Magnetic moments of Re6Co2PbO18 (R-3m)

The starting structure is that of PbRe2O6 (R-3m), with the Pb on one of its sites replaced by Co.

VASP relaxed the atoms and the lattice in PBE+U, with PBE PAW potentials (O, Co, Re, Pb_d), a 520 eV cutoff, Gaussian smearing of 0.05 eV, U = 3.32 eV on Co d and 3×3×3 k-points along the computed cell's own vectors. r2SCAN was run once at that geometry, with no U, from the same starting spins. The spins are collinear and spin–orbit coupling is left out, so no moment has an orbital part. An atom's moment is the part within a sphere round it, so the atoms' moments needn't add up to the cell's. In a test, such moments on V to Ni lay typically 0.2 to 0.4 μB from measured ordered moments. In a test, a search of spin orders like the one below ended with antiparallel spins for three in four known antiferromagnets, and with parallel ones for seven in eight ferromagnets.

Computing times, on virtual CPUs of a shared Intel Xeon server
Method | k-points | Work | Runs | Total CPU time
PBE+U (VASP) | 3×3×3 | 1 cell of 27 atoms, relaxed | 5 | 4.6 h
r2SCAN (VASP) | 3×3×3 | 1 cell of 27 atoms, fixed geometry | 1 | 9 h
A total includes any relaxation, mostly from another method's geometry, and further runs for band edges, spin states, other properties or references, whose cells and meshes can differ.

The atoms moved far, or the cell changed much in shape, as it relaxed. So its bonds may not be those of the starting structure. In a metal, r2SCAN tends to overstate moments. The PBE+U formation energy is against the pure elements, each relaxed by the same method but with no U on Co. It includes the fitted corrections of Wang et al. (2021) that the Materials Project uses: −0.687 eV for each O and −1.638 eV for each Co. In a test on known compounds, such values lay typically 0.05 eV per atom from measured enthalpies, and over 0.18 in one case of ten. It doesn't show whether the crystal is stable against other compounds.

The crystal is trigonal (R-3m). Its 27-atom cell in JSON:
{"lattice_angstrom": [[5.313, 3.0675, 3.7789], [-5.313, 3.0675, 3.7789], [0.0, -6.1349, 3.7789]], "species": ["O", "O", "O", "O", "O", "O", "O", "O", "O", "O", "O", "O", "O", "O", "O", "O", "O", "O", "Co", "Co", "Re", "Re", "Re", "Re", "Re", "Re", "Pb"], "fractional": [[0.3626, 0.831, 0.3626], [0.7001, 0.2999, 0.0], [0.915, 0.6135, 0.915], [0.2999, 0.7001, 0.0], [0.3626, 0.3626, 0.831], [0.7001, 0.0, 0.2999], [0.915, 0.915, 0.6135], [0.085, 0.3865, 0.085], [0.3865, 0.085, 0.085], [0.0, 0.7001, 0.2999], [0.6374, 0.6374, 0.169], [0.0, 0.2999, 0.7001], [0.085, 0.085, 0.3865], [0.6374, 0.169, 0.6374], [0.831, 0.3626, 0.3626], [0.2999, 0.0, 0.7001], [0.6135, 0.915, 0.915], [0.169, 0.6374, 0.6374], [0.2454, 0.2454, 0.2454], [0.7546, 0.7546, 0.7546], [0.1517, 0.5, 0.8483], [0.8483, 0.5, 0.1517], [0.5, 0.8483, 0.1517], [0.1517, 0.8483, 0.5], [0.5, 0.1517, 0.8483], [0.8483, 0.1517, 0.5], [0.0, 0.0, 0.0]]}

Spin moments in μB, in the same order of atoms:
PBE+U: −0.02 −0.02 0.00 −0.02 −0.02 −0.02 0.00 0.00 0.00 −0.02 −0.02 −0.02 0.00 −0.02 −0.02 −0.02 0.00 −0.02 1.98 1.98 −0.25 −0.25 −0.25 −0.25 −0.25 −0.25 −0.05
r2SCAN: −0.03 −0.03 0.02 −0.03 −0.03 −0.03 0.02 0.02 0.02 −0.03 −0.03 −0.03 0.02 −0.03 −0.03 −0.03 0.02 −0.03 2.05 2.05 −0.37 −0.37 −0.37 −0.37 −0.37 −0.37 −0.06

Net spin moment of the 27-atom cell: PBE+U gives 2.17 μB, r2SCAN gives 1.57 μB
Formation energy: PBE+U gives −1.773 eV/atom
Volume: PBE+U gives 13.69 Å³ per atom

In PBE+U the state given has parallel spins, and no gap or one of under 0.1 eV. Its spins started with sizes of 4 μB on Co and 1 μB on Re. The crystal was first relaxed from a start with parallel spins, and one other pattern of signs was then tried at that geometry. The first state is the one given. The other had antiparallel spins that cancel, and lay 9 meV per atom of Co above it. So small a difference leaves the true order open. The relaxation kept the symmetry of the atoms and their starting spins. Any distortions of under 0.02 Å were then averaged out. r2SCAN reached another spin state than PBE+U did.